Relaxed structures: GeH3BCl5NSi

In GeH3BCl5NSi at 1 GPa, every N atom was replaced by P or As. Each began in the structure of GeH3BCl5NSi, and the atoms and the lattice relaxed at 1 GPa within its symmetry.

GeH3BCl5NSi (P21/m), at 1 GPa, relaxed in r2SCAN+D3(BJ) (our DFT code):
{"group": "P2_1/m", "cell": {"a": 7.288, "b": 6.658, "c": 9.013, "beta": 92.37}, "sites": [["B", "2e", 0.3784, 0.25, 0.5635], ["Cl", "2e", 0.1452, 0.25, 0.5013], ["Cl", "2e", 0.3958, 0.25, 0.0582], ["Cl", "2e", 0.4586, 0.75, 0.5779], ["Cl", "4f", 0.1194, 0.0003, 0.8341], ["Ge", "2e", 0.3037, 0.75, 0.2469], ["H", "2e", 0.2752, 0.75, 0.0803], ["H", "4f", 0.2381, 0.5603, 0.3189], ["N", "2e", 0.436, 0.25, 0.7141], ["Si", "2e", 0.2787, 0.25, 0.8491]]}

GeH3BCl5NSi (P21/m), at 1 GPa, relaxed in LDA (CP2K):
{"group": "P2_1/m", "cell": {"a": 7.136, "b": 6.448, "c": 8.788, "beta": 92.45}, "sites": [["B", "2e", 0.3817, 0.25, 0.5604], ["Cl", "2e", 0.1435, 0.25, 0.4987], ["Cl", "2e", 0.4012, 0.25, 0.0659], ["Cl", "2e", 0.4519, 0.75, 0.5828], ["Cl", "4f", 0.1181, 0.5058, 0.8359], ["Ge", "2e", 0.2943, 0.75, 0.2453], ["H", "2e", 0.2677, 0.75, 0.0751], ["H", "4f", 0.2302, 0.5548, 0.3201], ["N", "2e", 0.4416, 0.25, 0.7145], ["Si", "2e", 0.2825, 0.25, 0.8521]]}

GeH3BCl5PSi (P21/m), at 1 GPa, relaxed in r2SCAN+D3(BJ) (our DFT code):
{"group": "P2_1/m", "cell": {"a": 7.943, "b": 6.605, "c": 9.888, "beta": 96.95}, "sites": [["B", "2e", 0.3383, 0.25, 0.5439], ["Cl", "2e", 0.1173, 0.25, 0.5027], ["Cl", "2e", 0.4142, 0.25, 0.0638], ["Cl", "2e", 0.4726, 0.25, 0.4154], ["Cl", "4f", 0.1226, 0.0024, 0.8597], ["Ge", "2e", 0.2687, 0.75, 0.2454], ["H", "2e", 0.2261, 0.75, 0.0926], ["H", "4f", 0.2124, 0.5601, 0.3127], ["P", "2e", 0.4424, 0.25, 0.7191], ["Si", "2e", 0.276, 0.25, 0.8766]]}

GeH3BCl5PSi (P21/m), at 1 GPa, relaxed in rVV10 (our DFT code):
{"group": "P2_1/m", "cell": {"a": 7.935, "b": 6.578, "c": 9.872, "beta": 96.92}, "sites": [["B", "2e", 0.3363, 0.25, 0.5415], ["Cl", "2e", 0.1134, 0.25, 0.4998], ["Cl", "2e", 0.4155, 0.25, 0.0668], ["Cl", "2e", 0.4722, 0.25, 0.412], ["Cl", "4f", 0.1206, 0.5014, 0.8603], ["Ge", "2e", 0.2639, 0.75, 0.2459], ["H", "2e", 0.2236, 0.75, 0.0907], ["H", "4f", 0.2076, 0.5567, 0.3142], ["P", "2e", 0.4425, 0.25, 0.7172], ["Si", "2e", 0.276, 0.25, 0.8769]]}

GeH3BCl5PSi (P21/m), at 1 GPa, relaxed in LDA (CP2K):
{"group": "P2_1/m", "cell": {"a": 7.776, "b": 6.386, "c": 9.667, "beta": 97.69}, "sites": [["B", "2e", 0.3364, 0.25, 0.5415], ["Cl", "2e", 0.1108, 0.25, 0.4984], ["Cl", "2e", 0.4252, 0.25, 0.0707], ["Cl", "2e", 0.4731, 0.25, 0.412], ["Cl", "4f", 0.1219, 0.5034, 0.8628], ["Ge", "2e", 0.2594, 0.75, 0.2445], ["H", "2e", 0.218, 0.75, 0.0883], ["H", "4f", 0.208, 0.5533, 0.3143], ["P", "2e", 0.4466, 0.25, 0.7192], ["Si", "2e", 0.2815, 0.25, 0.8794]]}

GeH3BCl5AsSi (P21/m), at 1 GPa, relaxed in r2SCAN+D3(BJ) (our DFT code):
{"group": "P2_1/m", "cell": {"a": 8.044, "b": 6.603, "c": 10.098, "beta": 98.08}, "sites": [["As", "2e", 0.4416, 0.25, 0.7196], ["B", "2e", 0.328, 0.25, 0.5396], ["Cl", "2e", 0.109, 0.25, 0.5003], ["Cl", "2e", 0.4186, 0.25, 0.0652], ["Cl", "2e", 0.4574, 0.25, 0.4138], ["Cl", "4f", 0.1241, 0.0027, 0.8655], ["Ge", "2e", 0.2615, 0.75, 0.245], ["H", "2e", 0.2171, 0.75, 0.0949], ["H", "4f", 0.2082, 0.5599, 0.3111], ["Si", "2e", 0.2768, 0.25, 0.8817]]}

GeH3BCl5AsSi (P21/m), at 1 GPa, relaxed in rVV10 (our DFT code):
{"group": "P2_1/m", "cell": {"a": 8.049, "b": 6.573, "c": 10.103, "beta": 98.33}, "sites": [["As", "2e", 0.4413, 0.25, 0.7173], ["B", "2e", 0.3234, 0.25, 0.5363], ["Cl", "2e", 0.1027, 0.25, 0.4967], ["Cl", "2e", 0.4215, 0.25, 0.0684], ["Cl", "2e", 0.4538, 0.25, 0.41], ["Cl", "4f", 0.1224, 0.5012, 0.8669], ["Ge", "2e", 0.2558, 0.75, 0.2455], ["H", "2e", 0.2137, 0.75, 0.0933], ["H", "4f", 0.2029, 0.5563, 0.3125], ["Si", "2e", 0.2772, 0.25, 0.8825]]}

GeH3BCl5AsSi (P21/m), at 1 GPa, relaxed in LDA (CP2K):
{"group": "P2_1/m", "cell": {"a": 7.875, "b": 6.39, "c": 9.881, "beta": 98.95}, "sites": [["As", "2e", 0.446, 0.25, 0.7186], ["B", "2e", 0.325, 0.25, 0.5362], ["Cl", "2e", 0.1014, 0.25, 0.4949], ["Cl", "2e", 0.4324, 0.25, 0.0717], ["Cl", "2e", 0.4561, 0.25, 0.4095], ["Cl", "4f", 0.1246, 0.5027, 0.8699], ["Ge", "2e", 0.2511, 0.75, 0.2448], ["H", "2e", 0.2084, 0.75, 0.0915], ["H", "4f", 0.2029, 0.5532, 0.3132], ["Si", "2e", 0.2836, 0.25, 0.8846]]}
